Relaxed structures: In2S3

Biaxial strain was applied to In2S3 in the (001) plane. Positive strain is tensile. The atoms and the rest of the lattice relaxed, so that the only stress is the imposed one.

In2S3 (C2/m), +1% biaxial strain in the (001) plane, relaxed in r2SCAN (our DFT code):
{"group": "C2/m", "cell": {"a": 6.637, "b": 11.502, "c": 6.572, "beta": 110.13}, "sites": [["In", "2a", 0, 0, 0], ["In", "2d", 0, 0.5, 0.5], ["In", "4g", 0, 0.3423, 0], ["S", "4i", 0.2369, 0.5, 0.2571], ["S", "8j", 0.2472, 0.3404, 0.7725]]}

In2S3 (C2/m), +1% biaxial strain in the (001) plane, relaxed in PBEsol (our DFT code):
{"group": "C2/m", "cell": {"a": 6.592, "b": 11.424, "c": 6.541, "beta": 110.23}, "sites": [["In", "2a", 0, 0, 0], ["In", "2d", 0, 0.5, 0.5], ["In", "4g", 0, 0.3431, 0], ["S", "4i", 0.2403, 0.5, 0.2583], ["S", "8j", 0.2466, 0.3398, 0.7714]]}

In2S3 (C2/m), +1% biaxial strain in the (001) plane, relaxed in LDA (CP2K):
{"group": "C2/m", "cell": {"a": 6.538, "b": 11.334, "c": 6.479, "beta": 110.28}, "sites": [["In", "2a", 0, 0, 0], ["In", "2d", 0, 0.5, 0.5], ["In", "4g", 0, 0.3432, 0], ["S", "4i", 0.2427, 0.5, 0.259], ["S", "8j", 0.2462, 0.3391, 0.7694]]}

In2S3 (C2/m), +2% biaxial strain in the (001) plane, relaxed in r2SCAN (our DFT code):
{"group": "C2/m", "cell": {"a": 6.703, "b": 11.615, "c": 6.554, "beta": 110.47}, "sites": [["In", "2a", 0, 0, 0], ["In", "2d", 0, 0.5, 0.5], ["In", "4g", 0, 0.3429, 0], ["S", "4i", 0.2352, 0.5, 0.258], ["S", "8j", 0.2466, 0.3412, 0.7742]]}

In2S3 (C2/m), +2% biaxial strain in the (001) plane, relaxed in PBEsol (our DFT code):
{"group": "C2/m", "cell": {"a": 6.657, "b": 11.538, "c": 6.52, "beta": 110.57}, "sites": [["In", "2a", 0, 0, 0], ["In", "2d", 0, 0.5, 0.5], ["In", "4g", 0, 0.3436, 0], ["S", "4i", 0.2386, 0.5, 0.259], ["S", "8j", 0.246, 0.3406, 0.7731]]}

In2S3 (C2/m), +2% biaxial strain in the (001) plane, relaxed in LDA (CP2K):
{"group": "C2/m", "cell": {"a": 6.603, "b": 11.446, "c": 6.456, "beta": 110.61}, "sites": [["In", "2a", 0, 0, 0], ["In", "2d", 0, 0.5, 0.5], ["In", "4g", 0, 0.3436, 0], ["S", "4i", 0.2408, 0.5, 0.2595], ["S", "8j", 0.2457, 0.34, 0.7709]]}

In2S3 (C2/m), +3% biaxial strain in the (001) plane, relaxed in r2SCAN (our DFT code):
{"group": "C2/m", "cell": {"a": 6.769, "b": 11.729, "c": 6.537, "beta": 110.83}, "sites": [["In", "2a", 0, 0, 0], ["In", "2d", 0, 0.5, 0.5], ["In", "4g", 0, 0.3437, 0], ["S", "4i", 0.2336, 0.5, 0.2591], ["S", "8j", 0.2458, 0.3421, 0.7759]]}

In2S3 (C2/m), +3% biaxial strain in the (001) plane, relaxed in PBEsol (our DFT code):
{"group": "C2/m", "cell": {"a": 6.723, "b": 11.651, "c": 6.501, "beta": 110.93}, "sites": [["In", "2a", 0, 0, 0], ["In", "2d", 0, 0.5, 0.5], ["In", "4g", 0, 0.3443, 0], ["S", "4i", 0.2369, 0.5, 0.2599], ["S", "8j", 0.2454, 0.3414, 0.7748]]}

In2S3 (C2/m), +3% biaxial strain in the (001) plane, relaxed in LDA (CP2K):
{"group": "C2/m", "cell": {"a": 6.667, "b": 11.558, "c": 6.435, "beta": 110.96}, "sites": [["In", "2a", 0, 0, 0], ["In", "2d", 0, 0.5, 0.5], ["In", "4g", 0, 0.3442, 0], ["S", "4i", 0.2391, 0.5, 0.2603], ["S", "8j", 0.2451, 0.3408, 0.7726]]}

In2S3 (C2/m), +3% biaxial strain in the (001) plane, other dimensions held, relaxed in r2SCAN (our DFT code):
{"group": "C2/m", "cell": {"a": 6.769, "b": 11.729, "c": 6.616, "beta": 110.35}, "sites": [["In", "2a", 0, 0, 0], ["In", "2d", 0, 0.5, 0.5], ["In", "4g", 0, 0.3438, 0], ["S", "4i", 0.2308, 0.5, 0.2575], ["S", "8j", 0.247, 0.3426, 0.7782]]}

In2S3 (C2/m), +3% biaxial strain in the (001) plane, other dimensions held, relaxed in PBEsol (our DFT code):
{"group": "C2/m", "cell": {"a": 6.723, "b": 11.651, "c": 6.587, "beta": 110.45}, "sites": [["In", "2a", 0, 0, 0], ["In", "2d", 0, 0.5, 0.5], ["In", "4g", 0, 0.3444, 0], ["S", "4i", 0.2339, 0.5, 0.258], ["S", "8j", 0.2465, 0.342, 0.7773]]}

In2S3 (C2/m), +3% biaxial strain in the (001) plane, other dimensions held, relaxed in LDA (CP2K):
{"group": "C2/m", "cell": {"a": 6.667, "b": 11.558, "c": 6.526, "beta": 110.52}, "sites": [["In", "2a", 0, 0, 0], ["In", "2d", 0, 0.5, 0.5], ["In", "4g", 0, 0.3443, 0], ["S", "4i", 0.2362, 0.5, 0.2583], ["S", "8j", 0.2461, 0.3414, 0.7752]]}
